Relaxed structures: Ni2B

In Ni2B, a fraction x of the Ni atoms was replaced by Fe. Every composition used one cell of 12 atoms with 8 of these sites, and the atoms and the lattice relaxed.

Ni2B (I4/mcm), relaxed in PBE:
{"group": "I4/mcm", "cell": {"a": 4.971, "c": 4.273}, "sites": [["B", "4a", 0, 0, 0.25], ["Ni", "8h", 0.1701, 0.3299, 0.5]]}

Fe2B (I4/mcm), spin-polarized, relaxed in PBE:
{"group": "I4/mcm", "cell": {"a": 5.051, "c": 4.231}, "sites": [["B", "4a", 0, 0, 0.25], ["Fe", "8h", 0.1667, 0.3333, 0.5]]}
